Relaxed structures: Ca3NAs

Biaxial strain was applied to Ca3NAs in the (010) plane. Positive strain is tensile. The atoms and the rest of the lattice relaxed, so that the only stress is the imposed one.

Ca3NAs (Pnma), relaxed in PBEsol (Quantum ESPRESSO):
{"group": "Pnma", "cell": {"a": 6.646, "b": 9.442, "c": 6.646}, "sites": [["As", "4c", 0.0154, 0.25, 0.9981], ["Ca", "4c", 0.0051, 0.75, 0.5353], ["Ca", "8d", 0.2183, 0.5182, 0.2183], ["N", "4b", 0, 0, 0.5]]}

Ca3NAs (Pnma), +0.5% biaxial strain in the (010) plane, relaxed in PBEsol (Quantum ESPRESSO):
{"group": "Pnma", "cell": {"a": 6.679, "b": 9.418, "c": 6.679}, "sites": [["As", "4c", 0.0164, 0.25, 0.9983], ["Ca", "4c", 0.0058, 0.75, 0.5383], ["Ca", "8d", 0.2193, 0.5195, 0.2194], ["N", "4b", 0, 0, 0.5]]}

Ca3NAs (Pnma), +1% biaxial strain in the (010) plane, relaxed in PBEsol (Quantum ESPRESSO):
{"group": "Pnma", "cell": {"a": 6.712, "b": 9.398, "c": 6.712}, "sites": [["As", "4c", 0.0172, 0.25, 0.9986], ["Ca", "4c", 0.0066, 0.75, 0.5413], ["Ca", "8d", 0.2205, 0.5209, 0.2205], ["N", "4b", 0, 0, 0.5]]}

Ca3NAs (Pnma), +1.5% biaxial strain in the (010) plane, relaxed in PBEsol (Quantum ESPRESSO):
{"group": "Pnma", "cell": {"a": 6.746, "b": 9.376, "c": 6.745}, "sites": [["As", "4c", 0.0182, 0.25, 0.9988], ["Ca", "4c", 0.0075, 0.75, 0.544], ["Ca", "8d", 0.2212, 0.522, 0.2212], ["N", "4b", 0, 0, 0.5]]}

Ca3NAs (Pnma), +1.5% biaxial strain in the (010) plane, other dimensions held, relaxed in PBEsol (Quantum ESPRESSO):
{"group": "Pnma", "cell": {"a": 6.746, "b": 9.442, "c": 6.745}, "sites": [["As", "4c", 0.0184, 0.25, 0.9985], ["Ca", "4c", 0.0074, 0.75, 0.5424], ["Ca", "8d", 0.2199, 0.5214, 0.22], ["N", "4b", 0, 0, 0.5]]}
